Relaxed structures: Cs2AgBiCl6

In Cs2AgBiCl6, every Cs atom was replaced by Rb or Tl. Each began in the structure of Cs2AgBiCl6, and the atoms and the lattice relaxed within its symmetry.

Tl2AgBiCl6 (Fm-3m), unstable to distortion according to a learned potential, relaxed in PBEsol (VASP):
{"group": "Fm-3m", "cell": {"a": 10.534}, "sites": [["Ag", "4b", 0, 0, 0.5], ["Bi", "4a", 0, 0, 0], ["Cl", "24e", 0, 0, 0.2539], ["Tl", "8c", 0.25, 0.25, 0.25]]}
